Computed properties of HfZrSnTe6 (P312)

HfZrSnTe6 was derived from HfZrSnSe6 (P312; itself made from ZrSe2 by substitution) by replacing Se by Te.

How was it computed?
r2SCAN+D3(BJ): meta-GGA DFT (our DFT code), gave the structure
HSE06+D3(BJ): hybrid DFT (our DFT code), relaxed for itself
rVV10: plane-wave DFT (our DFT code), relaxed for itself
TASK: meta-GGA DFT (VASP), at the r2SCAN+D3(BJ) geometry

Computing times, on virtual CPUs of a shared AMD EPYC server
Method | k-points | One run
r2SCAN+D3(BJ) (our DFT code) | 6×6×6 | 2.5 min on 1 CPU
rVV10 (our DFT code) | 6×6×6 | 90 s on 1 CPU
r2SCAN (VASP) | 6×6×6 | not given
TASK (VASP) | 6×6×6 | not given
HSE12s (VASP) | 3×3×3 | not given
HSE06+D3(BJ) (our DFT code) | 6×6×6 | 3.3 min on 12 CPUs
One run is the wall time to compute the 9-atom cell from scratch, at fixed geometry with those k-points, plus any analysis of its bands, orbitals and charges, which differs between methods.

HSE06+D3(BJ) (our DFT code): In tests on layered crystals, this functional made a layer's own lattice about 1% too small, and put the layers about 3% too close. HSE06+D3(BJ) tends to make a metal's bands too wide and its moments too large, so a GGA is often nearer to measurement. TASK is a meta-GGA for band gaps, whose exchange depends strongly on the kinetic energy density, with LDA correlation. The density of states is a broadened average over interpolated bands, and can be 20% or more from the value at the Fermi level itself.

What does the calculation predict?
Property | r2SCAN+D3(BJ) | HSE06+D3(BJ) | rVV10 | TASK
Formation energy (eV/atom) | −0.682 | −0.670 | −0.531 | n/a
Volume per atom (Å³) | 31.66 | 28.94 | 32.61 | n/a
Bulk modulus (GPa) | n/a | 39 | 31 | n/a
Density of states at E_F (states/eV per atom) | 0.48 | 0.37 | 0.72 | 0.37
Shear modulus (GPa) | n/a | 20 | 13 | n/a
Highest phonon at Γ (cm⁻¹) | 191 | 213 | 175 | n/a

It has no band gap in r2SCAN+D3(BJ), and the states at the Fermi level are mainly Te p. It has none in HSE06+D3(BJ) either.

What is known of its stability?
At 0 K, r2SCAN+D3(BJ) finds no imaginary vibration at the zone centre.

Where are the atoms?
{"space_group": "P312 (No. 149)", "abc_angstrom": [7.035, 7.035, 6.648], "angles": [90, 90, 120], "sites": [["Te", "6l", 0.6556, 0.0027, 0.2632], ["Zr", "1c", 0.3333, 0.6667, 0], ["Sn", "1a", 0, 0, 0], ["Hf", "1e", 0.6667, 0.3333, 0]]}